Relaxed structures: C

Biaxial strain was applied to pure C in the (0001) plane. Positive strain is tensile. The atoms and the rest of the lattice relaxed, so that the only stress is the imposed one.

C (R-3m), relaxed in vdW-DF3-opt2 (Quantum ESPRESSO):
{"group": "R-3m", "cell": {"a": 2.468, "c": 9.846}, "sites": [["C", "6c", 0, 0, 0.1666]]}

C (R-3m), -1.2% biaxial strain in the (0001) plane, relaxed in r2SCAN+rVV10 (VASP):
{"group": "R-3m", "cell": {"a": 2.428, "c": 9.966}, "sites": [["C", "6c", 0, 0, 0.1667]]}

C (R-3m), -1.2% biaxial strain in the (0001) plane, relaxed in rev-vdW-DF2 (Quantum ESPRESSO):
{"group": "R-3m", "cell": {"a": 2.439, "c": 9.889}, "sites": [["C", "6c", 0, 0, 0.1666]]}

C (R-3m), -1.2% biaxial strain in the (0001) plane, relaxed in LDA (GPAW):
{"group": "R-3m", "cell": {"a": 2.417, "c": 9.933}, "sites": [["C", "6c", 0, 0, 0.3334]]}

C (R-3m), -1.2% biaxial strain in the (0001) plane, relaxed in vdW-DF3-opt2 (Quantum ESPRESSO):
{"group": "R-3m", "cell": {"a": 2.438, "c": 9.824}, "sites": [["C", "6c", 0, 0, 0.1666]]}

C (R-3m), -2.4% biaxial strain in the (0001) plane, relaxed in vdW-DF3-opt2 (Quantum ESPRESSO):
{"group": "R-3m", "cell": {"a": 2.408, "c": 9.8}, "sites": [["C", "6c", 0, 0, 0.1666]]}

C (R-3m), -3.6% biaxial strain in the (0001) plane, relaxed in r2SCAN+rVV10 (VASP):
{"group": "R-3m", "cell": {"a": 2.369, "c": 9.904}, "sites": [["C", "6c", 0, 0, 0.3333]]}

C (R-3m), -3.6% biaxial strain in the (0001) plane, relaxed in rev-vdW-DF2 (Quantum ESPRESSO):
{"group": "R-3m", "cell": {"a": 2.379, "c": 9.838}, "sites": [["C", "6c", 0, 0, 0.1666]]}

C (R-3m), -3.6% biaxial strain in the (0001) plane, relaxed in LDA (GPAW):
{"group": "R-3m", "cell": {"a": 2.358, "c": 9.882}, "sites": [["C", "6c", 0, 0, 0.1666]]}

C (R-3m), -3.6% biaxial strain in the (0001) plane, relaxed in vdW-DF3-opt2 (Quantum ESPRESSO):
{"group": "R-3m", "cell": {"a": 2.379, "c": 9.775}, "sites": [["C", "6c", 0, 0, 0.1666]]}

C (R-3m), -3.6% biaxial strain in the (0001) plane, other dimensions held, relaxed in r2SCAN+rVV10 (VASP):
{"group": "R-3m", "cell": {"a": 2.369, "c": 9.992}, "sites": [["C", "6c", 0, 0, 0.3333]]}

C (R-3m), -3.6% biaxial strain in the (0001) plane, other dimensions held, relaxed in rev-vdW-DF2 (Quantum ESPRESSO):
{"group": "R-3m", "cell": {"a": 2.379, "c": 9.917}, "sites": [["C", "6c", 0, 0, 0.1666]]}

C (R-3m), -3.6% biaxial strain in the (0001) plane, other dimensions held, relaxed in LDA (GPAW):
{"group": "R-3m", "cell": {"a": 2.358, "c": 9.962}, "sites": [["C", "6c", 0, 0, 0.1666]]}

C (R-3m), -3.6% biaxial strain in the (0001) plane, other dimensions held, relaxed in vdW-DF3-opt2 (Quantum ESPRESSO):
{"group": "R-3m", "cell": {"a": 2.379, "c": 9.846}, "sites": [["C", "6c", 0, 0, 0.1666]]}
